Relaxed structures from a DFT study of K on Ge's site in Ge (Fd-3m)

They can include metastable forms and reference structures, such as a clean host or a free molecule. Learned potentials proposed many of the starting structures, and made any amorphous part.

A periodic cell (Ge53K, charge -3), relaxed in DD-RSH-CAM:
54
Lattice="8.5147 -8.5147 0 8.5147 0 8.5147 0 -8.5147 8.5147" pbc="T T T"
Ge 2.022 -0.68 1.791
Ge 4.984 -3.557 2.089
Ge 6.897 -5.443 3.118
Ge 9.352 -10.644 3.437
Ge 6.421 -7.845 3.572
Ge 3.571 -4.983 3.556
Ge 7.897 -9.288 4.885
Ge 10.687 -6.44 4.909
Ge 2.11 -3.585 4.934
Ge 4.967 -6.433 4.992
Ge 4.981 -0.656 4.96
Ge 7.833 -3.382 5.163
Ge 6.466 -10.697 6.32
Ge 9.325 -13.599 6.369
Ge 12.099 -10.689 6.354
Ge 3.567 -7.856 6.37
Ge 9.248 -7.833 6.369
Ge 6.367 -4.957 6.432
Ge 7.869 -12.142 7.736
Ge 5.007 -9.302 7.733
Ge 13.567 -6.433 7.741
Ge 10.708 -3.585 7.746
Ge 10.68 -9.262 7.782
Ge 1.947 -6.759 7.8
Ge 7.815 -6.411 7.791
Ge 4.956 -3.553 7.885
Ge 8.229 -0.368 8.032
Ge 15.066 -10.544 9.034
Ge 11.958 -13.652 9.053
Ge 6.42 -13.5 9.2
Ge 3.574 -10.676 9.209
Ge 9.237 -10.692 9.208
Ge 6.382 -7.856 9.198
Ge 12.115 -7.815 9.2
Ge 9.258 -4.977 9.196
K 8.854 -15.421 10.175
Ge 10.657 -12.162 10.591
Ge 7.808 -9.267 10.628
Ge 13.592 -9.247 10.562
Ge 4.906 -6.437 10.576
Ge 10.674 -6.402 10.619
Ge 7.82 -3.516 10.569
Ge 11.995 -16.459 11.948
Ge 14.922 -13.526 11.948
Ge 12.113 -10.682 11.96
Ge 9.245 -7.834 12.047
Ge 6.376 -10.648 12.104
Ge 9.248 -13.328 12.282
Ge 13.524 -12.104 13.398
Ge 10.702 -9.286 13.413
Ge 7.793 -6.404 13.442
Ge 12.12 -13.544 14.848
Ge 15.036 -16.43 14.948
Ge 9.29 -10.51 15.044
